Relaxed structures: In3PAsSb

Films of In3PAsSb with (010) faces were cut to different thicknesses. Each has the bulk's composition, and bare surfaces. Indices refer to the conventional cell of the ordered crystal (Cm). The in-plane lattice was held at the bulk's, and all atoms relaxed.

The (010) surface of In3PAsSb (Cm), 6.5 Å film, relaxed in r2SCAN (VASP):
18
Lattice="13.1321 0.0007 0 -0.0018 6.1797 0 0 0 17.3552" pbc="T T F"
Sb 13.118 4.673 6.106
As 8.789 4.663 6.267
P 4.356 4.651 6.361
In 10.859 3.189 6.908
In 2.306 3.278 6.886
In 6.531 3.474 6.852
As 2.191 1.321 8.678
Sb 6.572 1.324 8.678
P 10.932 1.321 8.678
In 4.283 5.827 8.678
In 8.896 5.872 8.678
In 13.077 6.008 8.678
In 10.859 3.189 10.447
In 2.306 3.278 10.469
In 6.531 3.474 10.503
P 4.356 4.651 10.994
As 8.789 4.663 11.088
Sb 13.118 4.673 11.249

The (010) surface of In3PAsSb (Cm), 8.7 Å film, relaxed in r2SCAN (VASP):
24
Lattice="13.1321 0.0007 0 -0.0018 6.1797 0 0 0 19.5328" pbc="T T F"
Sb 13.125 4.631 6.016
As 8.771 4.666 6.248
P 4.365 4.663 6.377
In 2.31 3.345 7.007
In 10.855 3.281 7.029
In 6.531 3.517 6.978
In 13.084 6.167 8.424
In 8.883 5.992 8.547
In 4.29 5.913 8.605
As 2.207 1.387 8.744
P 10.927 1.389 8.724
Sb 6.562 1.403 8.784
Sb 13.128 4.493 10.749
P 4.36 4.478 10.809
As 8.772 4.477 10.789
In 10.857 2.823 10.928
In 2.318 2.901 10.986
In 6.519 3.077 11.109
In 4.29 0.191 12.504
In 8.877 0.255 12.526
In 13.097 0.427 12.554
P 10.932 1.574 13.156
As 2.206 1.576 13.285
Sb 6.56 1.54 13.516
